Relaxed structures: Ni7Sn8

One point defect at a time was put into Ni7Sn8: Ni vacancy (site 1 of 5); Ni-on-Sn antisite (next to 7 Ni). The perfect cell has 30 atoms. Its lattice was held, and the atoms relaxed.

Ni7Sn8 (P2/m), relaxed in r2SCAN:
{"group": "P2/m", "cell": {"a": 5.177, "b": 4.07, "c": 12.338, "beta": 100.62}, "sites": [["Ni", "1a", 0, 0, 0], ["Ni", "1d", 0.5, 0, 0], ["Ni", "1f", 0, 0.5, 0.5], ["Ni", "2m", 0.3724, 0, 0.2191], ["Ni", "2n", 0.1243, 0.5, 0.2929], ["Sn", "2m", 0.1471, 0, 0.8161], ["Sn", "2m", 0.2382, 0, 0.4298], ["Sn", "2n", 0.2767, 0.5, 0.0808], ["Sn", "2n", 0.3613, 0.5, 0.6687]]}

Ni7Sn8 (P2/m), relaxed in PBEsol:
{"group": "P2/m", "cell": {"a": 5.16, "b": 4.048, "c": 12.273, "beta": 100.66}, "sites": [["Ni", "1a", 0, 0, 0], ["Ni", "1d", 0.5, 0, 0], ["Ni", "1f", 0, 0.5, 0.5], ["Ni", "2m", 0.3699, 0, 0.2198], ["Ni", "2n", 0.1215, 0.5, 0.2924], ["Sn", "2m", 0.15, 0, 0.8163], ["Sn", "2m", 0.2367, 0, 0.4299], ["Sn", "2n", 0.2776, 0.5, 0.0811], ["Sn", "2n", 0.3636, 0.5, 0.6672]]}

A neutral Ni vacancy (site 1 of 5) in Ni7Sn8 (P2/m), 30-atom cell, relaxed in r2SCAN:
{"group": "C2/m", "cell": {"a": 10.354, "b": 8.14, "c": 12.47, "beta": 103.47}, "sites": [["Ni", "2b", 0, 0.5, 0], ["Ni", "4f", 0.25, 0.25, 0.5], ["Ni", "4i", 0.0776, 0, 0.7838], ["Ni", "4i", 0.0804, 0.5, 0.7834], ["Ni", "4i", 0.2495, 0, 0.0008], ["Ni", "8j", 0.0824, 0.249, 0.2894], ["Sn", "4i", 0.0941, 0, 0.4284], ["Sn", "4i", 0.0953, 0.5, 0.4285], ["Sn", "4i", 0.158, 0, 0.1729], ["Sn", "4i", 0.1652, 0.5, 0.1842], ["Sn", "8j", 0.0978, 0.2469, 0.9218], ["Sn", "8j", 0.1557, 0.254, 0.6704]]}

A neutral Ni vacancy (site 1 of 5) in Ni7Sn8 (P2/m), 30-atom cell, relaxed in PBEsol:
{"group": "C2/m", "cell": {"a": 10.319, "b": 8.095, "c": 12.403, "beta": 103.47}, "sites": [["Ni", "2b", 0, 0.5, 0], ["Ni", "4f", 0.25, 0.25, 0.5], ["Ni", "4i", 0.0766, 0, 0.7822], ["Ni", "4i", 0.0795, 0.5, 0.7836], ["Ni", "4i", 0.2495, 0.5, 0.9995], ["Ni", "8j", 0.0831, 0.2489, 0.2887], ["Sn", "4i", 0.0948, 0, 0.4285], ["Sn", "4i", 0.096, 0.5, 0.4285], ["Sn", "4i", 0.158, 0, 0.1719], ["Sn", "4i", 0.1661, 0.5, 0.184], ["Sn", "8j", 0.0978, 0.2458, 0.9219], ["Sn", "8j", 0.1543, 0.2545, 0.6693]]}

A neutral Ni-on-Sn antisite (next to 7 Ni) in Ni7Sn8 (P2/m), 30-atom cell, relaxed in r2SCAN:
30
Lattice="-5.1768 4.0701 -0.0088 -5.1768 -4.0701 -0.0088 2.8834 0 12.1318" pbc="T T T"
Ni -10.316 -0.017 -0.002
Ni -7.809 -0.008 0.018
Ni -5.139 0.017 0.007
Ni -2.632 0.008 0.027
Sn -3.933 2.035 0.982
Ni -4.144 -2.035 1.089
Sn -6.325 -0.066 2.178
Sn -1.148 0.066 2.187
Ni -8.909 -0.011 2.598
Ni -3.732 0.011 2.607
Ni -5.199 -2.035 3.503
Ni -5.198 2.035 3.549
Sn -2.622 -2.035 3.824
Sn -2.639 2.035 4.021
Sn -4.912 -0.009 5.181
Sn 0.265 0.009 5.189
Ni -6.296 -2.035 6.047
Ni -6.336 2.035 5.991
Sn -7.708 0.008 6.887
Sn -2.531 -0.008 6.895
Sn -4.83 -2.035 8.136
Sn -4.843 2.035 8.094
Ni -2.268 2.035 8.547
Ni -2.259 -2.035 8.553
Ni -3.706 0.014 9.498
Ni 1.471 -0.014 9.506
Sn -6.283 0 9.904
Sn -1.106 0 9.913
Sn -3.417 -2.035 11.24
Sn -3.67 2.035 11.263

A neutral Ni-on-Sn antisite (next to 7 Ni) in Ni7Sn8 (P2/m), 30-atom cell, relaxed in PBEsol:
30
Lattice="-5.1595 4.0477 -0.0076 -5.1595 -4.0477 -0.0076 2.871 0 12.0657" pbc="T T T"
Ni -10.28 -0.013 0.005
Ni -7.784 -0.002 0.024
Ni -5.121 0.013 0.013
Ni -2.625 0.002 0.031
Sn -3.915 2.024 0.979
Ni -4.075 -2.024 1.061
Sn -6.324 -0.063 2.168
Sn -1.165 0.063 2.176
Ni -8.902 -0.004 2.584
Ni -3.742 0.004 2.592
Ni -5.189 -2.024 3.476
Ni -5.192 2.024 3.523
Sn -2.628 -2.024 3.826
Sn -2.645 2.024 4.012
Sn -4.903 -0.009 5.155
Sn 0.256 0.009 5.162
Ni -6.279 -2.024 6.015
Ni -1.158 -2.024 5.967
Sn -7.678 0.007 6.851
Sn -2.519 -0.007 6.859
Sn -4.816 2.024 8.034
Sn -4.804 -2.024 8.077
Ni -2.244 -2.024 8.513
Ni -2.254 2.024 8.514
Ni -3.683 0.012 9.445
Ni 1.476 -0.012 9.452
Sn -6.253 0.001 9.856
Sn -1.093 -0.001 9.864
Sn -3.421 -2.024 11.184
Sn -3.66 2.024 11.202
